Relaxed structures: GeSi2N4

In GeSi2N4, a fraction x of the Ge atoms was replaced by Zr. Every composition used one cell of 14 atoms with 2 of these sites, and the atoms and the lattice relaxed.

ZrSi2N4 (Imma), unstable to distortion according to a learned potential, relaxed in PBEsol:
{"group": "Imma", "cell": {"a": 5.854, "b": 5.885, "c": 8.204}, "sites": [["N", "8h", 0, 0.0186, 0.7613], ["N", "8i", 0.2406, 0.25, 0.9876], ["Si", "4d", 0.25, 0.25, 0.75], ["Si", "4e", 0, 0.25, 0.115], ["Zr", "4b", 0, 0, 0.5]]}
